Bi2In2Sb2Se9 (C2/m)

Bi2In2Sb2Se9 was built from Bi2In2Sb2Te9 (C2/m; itself made from Sb2Te3 by substitution) by replacing Te by Se.

VASP relaxed the cell in r2SCAN+D3(BJ), with PBE PAW potentials (Se, In_d, Sb, Bi_d), a 450 eV cutoff, Gaussian smearing of 0.1 eV. That geometry also served for the hybrid HSE06+D3(BJ) (VASP). A copy was also relaxed with rev-vdW-DF2 (Quantum ESPRESSO).

Computing times, on virtual CPUs of a shared Intel Xeon server
Method | k-points | One run
r2SCAN+D3(BJ) (VASP) | 7×3×7 | not given
rev-vdW-DF2 (Quantum ESPRESSO) | 7×3×7 | 5.5 min on 16 CPUs
SCAN+rVV10 (VASP) | 7×3×7 | not given
HSE06+D3(BJ) (VASP) | 4×2×4 | not given
One run is the wall time to compute the 15-atom cell from scratch, at fixed geometry with those k-points, plus any analysis of its bands, orbitals and charges, which differs between methods. Semilocal runs correct the energies, forces and stresses of HSE06+D3(BJ) (VASP) for a coarse k-mesh, and a single run's time leaves them out.

Spin-orbit coupling is left out of the properties listed below, though the crystal holds Bi and Sb. The HSE06+D3(BJ) k-mesh is coarse, which can put its gap about 0.05 eV off.

{"space_group": "C2/m (No. 12)", "abc_angstrom": [21.027, 4.02, 9.92], "angles": [90, 102.58, 90], "sites": [["In", "4i", 0.6294, 0, 0.1874], ["Sb", "4i", 0.0322, 0, 0.8031], ["Se", "4i", 0.4312, 0, 0.3582], ["Se", "4i", 0.2457, 0, 0.6505], ["Se", "4i", 0.164, 0, 0.0155], ["Se", "4i", 0.0921, 0, 0.3374], ["Se", "2b", 0, 0.5, 0], ["Bi", "4i", 0.2991, 0, 0.1988]]}

In has 6 Se at 2.72 to 2.94 Å; Bi has 6 Se at 2.79 to 3.14 Å; Sb has 6 Se at 2.68 to 3.09 Å.

Property | Method and value
Band gap (eV) | r2SCAN+D3(BJ) gives 0.51, HSE06+D3(BJ) gives 0.77, rev-vdW-DF2 gives 0.18
Formation energy (eV/atom) | r2SCAN+D3(BJ) gives −0.462, rev-vdW-DF2 gives −0.376
Volume per atom (Å³) | r2SCAN+D3(BJ) gives 27.28, rev-vdW-DF2 gives 27.46
Harmonic-mean electron mass (m_e) | r2SCAN+D3(BJ) gives 0.197

In r2SCAN+D3(BJ) the gap is indirect; the valence edge is mainly Se p; the conduction edge is mainly In s and Se p.